Na3In2CoO6 (C2/m)

Na3In2CoO6 was built from NaCoO2 (R-3m) by replacing 66.7% of the Co by In in an ordered pattern.

We optimised the atoms and lattice with plane-wave PBEsol in VASP, keeping the symmetry.

Computing times, on virtual CPUs of a shared Intel Xeon server
Method | k-points | One run
PBEsol (VASP) | 6×6×5 | 3.5 min on 1 CPU
One run is the wall time to compute the 12-atom cell from scratch, at fixed geometry with those k-points, plus any analysis of its bands, orbitals and charges, which differs between methods.

The properties listed below are for a state with no moment on Co.

The crystal is monoclinic (C2/m). Its primitive cell in extended XYZ format, in Å:
12
Lattice="0.0016 5.4306 -0.0006 4.7038 -2.7139 -0.0006 -1.5678 -0.9052 -5.3753" pbc="T T T"
O 3.29 1.727 -1.587
O 1.419 -0.991 -1.61
O 0.004 1.984 -1.586
O 3.286 0.087 -3.766
O 1.417 2.8 -3.79
O -0.003 -0.174 -3.79
Na 0.03 5.382 -0.001
Na 3.136 0.001 -0.001
Na 1.541 2.764 -0.001
In 3.138 -1.812 -2.688
In 1.567 0.909 -2.688
Co 0.001 3.621 -2.688

Na has 6 O at 2.33 to 2.58 Å; In has 6 O at 2.19 to 2.20 Å; Co has 6 O at 1.96 to 1.97 Å.

At 0 K, PBEsol finds no imaginary vibration at the zone centre. Its PBEsol energy of mixing from NaCoO2 and NaInO2 in the R-3m structure is +55 meV/atom.

Property | PBEsol
Band gap (eV) | 1.21
Formation energy (eV/atom) | −1.563
Volume per atom (Å³) | 11.45
Bulk modulus (GPa) | 110
Shear modulus (GPa) | 62
Debye temperature from elasticity (K) | 494

In PBEsol the gap is nearly direct in this ordered cell; the valence edge is mainly Co d; the conduction edge is mainly Co d.